Relaxed structures: Nb2Ru

In Nb2Ru, a fraction x of the Ru atoms was replaced by Ni. Every composition used one cell of 12 atoms with 4 of these sites, and the atoms and the lattice relaxed.

Nb2Ru (started in Fmmm), relaxed in SG4 (VASP):
{"group": "C2/m", "cell": {"a": 4.497, "b": 4.5, "c": 5.293, "beta": 115.13}, "sites": [["Nb", "4i", 0.1633, 0.5, 0.3267], ["Ru", "2a", 0, 0, 0]]}

Nb2Ru (Fmmm), relaxed in r2SCAN+rVV10 (our DFT code):
{"group": "Fmmm", "cell": {"a": 4.516, "b": 4.517, "c": 9.658}, "sites": [["Nb", "8i", 0, 0, 0.3368], ["Ru", "4a", 0, 0, 0]]}

Nb2Ru (Fmmm), relaxed in HSE06 (our DFT code):
{"group": "Fmmm", "cell": {"a": 4.495, "b": 4.498, "c": 9.688}, "sites": [["Nb", "8i", 0, 0, 0.3367], ["Ru", "4a", 0, 0, 0]]}

Nb8NiRu3 (C2/m), relaxed in PBEsol (our DFT code) (doubtful: it relaxed to a cell whose proportions differ from the given one's by over 8%):
{"group": "C2/m", "cell": {"a": 9.024, "b": 8.999, "c": 5.246, "beta": 115.3}, "sites": [["Nb", "4i", 0.1685, 0, 0.6773], ["Nb", "4i", 0.1709, 0.5, 0.6773], ["Nb", "8j", 0.0809, 0.249, 0.3241], ["Ni", "2a", 0, 0, 0], ["Ru", "2b", 0, 0.5, 0], ["Ru", "4e", 0.25, 0.25, 0]]}

Nb8NiRu3 (C2/m), relaxed in SG4 (VASP):
{"group": "C2/m", "cell": {"a": 9.014, "b": 8.989, "c": 5.251, "beta": 115.25}, "sites": [["Nb", "4i", 0.1686, 0, 0.6783], ["Nb", "4i", 0.1709, 0.5, 0.6767], ["Nb", "8j", 0.0809, 0.2489, 0.3241], ["Ni", "2a", 0, 0, 0], ["Ru", "2b", 0, 0.5, 0], ["Ru", "4e", 0.25, 0.25, 0]]}

Nb8NiRu3 (C2/m), relaxed in r2SCAN+rVV10 (our DFT code):
{"group": "C2/m", "cell": {"a": 9.051, "b": 9.018, "c": 5.289, "beta": 115.16}, "sites": [["Nb", "4i", 0.1685, 0, 0.6788], ["Nb", "4i", 0.1711, 0.5, 0.6769], ["Nb", "8j", 0.0808, 0.2488, 0.3237], ["Ni", "2a", 0, 0, 0], ["Ru", "2b", 0, 0.5, 0], ["Ru", "4e", 0.25, 0.25, 0]]}

Nb8NiRu3 (C2/m), relaxed in HSE06 (our DFT code):
{"group": "C2/m", "cell": {"a": 9.003, "b": 8.962, "c": 5.321, "beta": 114.85}, "sites": [["Nb", "4i", 0.1688, 0, 0.6844], ["Nb", "4i", 0.1715, 0.5, 0.6752], ["Nb", "8j", 0.0809, 0.2478, 0.3234], ["Ni", "2a", 0, 0, 0], ["Ru", "2b", 0, 0.5, 0], ["Ru", "4e", 0.25, 0.25, 0]]}

Nb4NiRu (P2/m), relaxed in r2SCAN (our DFT code):
{"group": "P2/m", "cell": {"a": 4.577, "b": 4.493, "c": 5.261, "beta": 115.76}, "sites": [["Nb", "2m", 0.3403, 0, 0.6807], ["Nb", "2n", 0.1615, 0.5, 0.3228], ["Ni", "1a", 0, 0, 0], ["Ru", "1e", 0.5, 0.5, 0]]}

Nb4NiRu (P2/m), relaxed in PBEsol (our DFT code) (doubtful: it relaxed to a cell whose proportions differ from the given one's by over 8%):
{"group": "P2/m", "cell": {"a": 4.552, "b": 4.476, "c": 5.2, "beta": 115.9}, "sites": [["Nb", "2m", 0.34, 0, 0.6799], ["Nb", "2n", 0.1616, 0.5, 0.3231], ["Ni", "1a", 0, 0, 0], ["Ru", "1e", 0.5, 0.5, 0]]}

Nb4NiRu (P2/m), relaxed in SG4 (VASP):
{"group": "P2/m", "cell": {"a": 4.543, "b": 4.475, "c": 5.205, "beta": 115.85}, "sites": [["Nb", "2m", 0.34, 0, 0.6802], ["Nb", "2n", 0.1618, 0.5, 0.3233], ["Ni", "1a", 0, 0, 0], ["Ru", "1e", 0.5, 0.5, 0]]}

Nb4NiRu (P2/m), relaxed in r2SCAN+rVV10 (our DFT code):
{"group": "P2/m", "cell": {"a": 4.565, "b": 4.483, "c": 5.245, "beta": 115.78}, "sites": [["Nb", "2m", 0.3403, 0, 0.6807], ["Nb", "2n", 0.1614, 0.5, 0.3226], ["Ni", "1a", 0, 0, 0], ["Ru", "1e", 0.5, 0.5, 0]]}

Nb4NiRu (P2/m), relaxed in HSE06 (our DFT code):
{"group": "P2/m", "cell": {"a": 4.565, "b": 4.43, "c": 5.29, "beta": 115.56}, "sites": [["Nb", "2m", 0.3421, 0, 0.6843], ["Nb", "2n", 0.1615, 0.5, 0.3233], ["Ni", "1a", 0, 0, 0], ["Ru", "1e", 0.5, 0.5, 0]]}

Nb8Ni3Ru (C2/m), relaxed in PBEsol (our DFT code):
{"group": "C2/m", "cell": {"a": 8.476, "b": 7.097, "c": 6.507, "beta": 109.1}, "sites": [["Nb", "4i", 0.1701, 0, 0.6886], ["Nb", "4i", 0.1746, 0.5, 0.6921], ["Nb", "8j", 0.0774, 0.2508, 0.3083], ["Ni", "2a", 0, 0, 0], ["Ni", "4e", 0.25, 0.25, 0], ["Ru", "2b", 0, 0.5, 0]]}

Nb8Ni3Ru (C2/m), relaxed in SG4 (VASP):
{"group": "C2/m", "cell": {"a": 8.477, "b": 7.101, "c": 6.499, "beta": 109.13}, "sites": [["Nb", "4i", 0.1701, 0, 0.6884], ["Nb", "4i", 0.1745, 0.5, 0.692], ["Nb", "8j", 0.0775, 0.2508, 0.3087], ["Ni", "2a", 0, 0, 0], ["Ni", "4e", 0.25, 0.25, 0], ["Ru", "2b", 0, 0.5, 0]]}

Nb8Ni3Ru (C2/m), relaxed in r2SCAN+rVV10 (our DFT code):
{"group": "C2/m", "cell": {"a": 8.505, "b": 7.169, "c": 6.51, "beta": 109.18}, "sites": [["Nb", "4i", 0.17, 0, 0.6897], ["Nb", "4i", 0.1751, 0.5, 0.6934], ["Nb", "8j", 0.0772, 0.2509, 0.3075], ["Ni", "2a", 0, 0, 0], ["Ni", "4e", 0.25, 0.25, 0], ["Ru", "2b", 0, 0.5, 0]]}

Nb8Ni3Ru (C2/m), relaxed in HSE06 (our DFT code):
{"group": "C2/m", "cell": {"a": 8.48, "b": 7.204, "c": 6.487, "beta": 109.32}, "sites": [["Nb", "4i", 0.1686, 0, 0.6879], ["Nb", "4i", 0.1756, 0.5, 0.6931], ["Nb", "8j", 0.0774, 0.2532, 0.3077], ["Ni", "2a", 0, 0, 0], ["Ni", "4e", 0.25, 0.25, 0], ["Ru", "2b", 0, 0.5, 0]]}

Nb2Ni (C2/m), relaxed in SG4 (VASP):
{"group": "C2/m", "cell": {"a": 3.527, "b": 4.167, "c": 6.394, "beta": 106.0}, "sites": [["Nb", "4i", 0.1547, 0.5, 0.3094], ["Ni", "2a", 0, 0, 0]]}

Nb2Ni (C2/m), relaxed in r2SCAN+rVV10 (our DFT code):
{"group": "C2/m", "cell": {"a": 3.547, "b": 4.178, "c": 6.425, "beta": 106.01}, "sites": [["Nb", "4i", 0.1542, 0.5, 0.3084], ["Ni", "2a", 0, 0, 0]]}
